Relaxed structures: TiNb2

One point defect at a time was put into TiNb2: Ti vacancy; Nb-on-Ti antisite. The perfect cell has 27 atoms. Its lattice was held, and the atoms relaxed.

TiNb2 (I4/mmm), relaxed in r2SCAN:
{"group": "I4/mmm", "cell": {"a": 3.308, "c": 9.699}, "sites": [["Nb", "4e", 0, 0, 0.3279], ["Ti", "2a", 0, 0, 0]]}

TiNb2 (I4/mmm), relaxed in PBEsol:
{"group": "I4/mmm", "cell": {"a": 3.265, "c": 9.64}, "sites": [["Nb", "4e", 0, 0, 0.3289], ["Ti", "2a", 0, 0, 0]]}

A neutral Ti vacancy in TiNb2 (I4/mmm), 27-atom cell, relaxed in r2SCAN (doubtful: the result may have an error that comes from the set-up or the analysis):
{"group": "I4/mmm", "cell": {"a": 9.924, "c": 9.699}, "sites": [["Nb", "4e", 0, 0, 0.3386], ["Nb", "16m", 0.1565, 0.1565, 0.155], ["Nb", "16n", 0, 0.3297, 0.3207], ["Ti", "8h", 0.1736, 0.1736, 0.5], ["Ti", "8i", 0, 0.3461, 0]]}

A neutral Ti vacancy in TiNb2 (I4/mmm), 27-atom cell, relaxed in PBEsol (doubtful: the result may have an error that comes from the set-up or the analysis):
{"group": "I4/mmm", "cell": {"a": 9.795, "c": 9.64}, "sites": [["Nb", "4e", 0, 0, 0.3391], ["Nb", "16m", 0.1579, 0.1579, 0.1567], ["Nb", "16n", 0, 0.3296, 0.3223], ["Ti", "8h", 0.1731, 0.1731, 0.5], ["Ti", "8i", 0, 0.346, 0]]}

A neutral Nb-on-Ti antisite in TiNb2 (I4/mmm), 27-atom cell, relaxed in r2SCAN (doubtful: the result may have an error that comes from the set-up or the analysis):
{"group": "I4/mmm", "cell": {"a": 9.924, "c": 9.699}, "sites": [["Nb", "2a", 0, 0, 0], ["Nb", "4e", 0, 0, 0.3353], ["Nb", "16m", 0.1653, 0.1653, 0.1703], ["Nb", "16n", 0, 0.3326, 0.3262], ["Ti", "8h", 0.1685, 0.1685, 0.5], ["Ti", "8i", 0, 0.3362, 0]]}

A neutral Nb-on-Ti antisite in TiNb2 (I4/mmm), 27-atom cell, relaxed in PBEsol (doubtful: the result may have an error that comes from the set-up or the analysis):
{"group": "I4/mmm", "cell": {"a": 9.795, "c": 9.64}, "sites": [["Nb", "2a", 0, 0, 0], ["Nb", "4e", 0, 0, 0.3344], ["Nb", "16m", 0.1657, 0.1657, 0.1698], ["Nb", "16n", 0, 0.3327, 0.3277], ["Ti", "8h", 0.1679, 0.1679, 0.5], ["Ti", "8i", 0, 0.3363, 0]]}
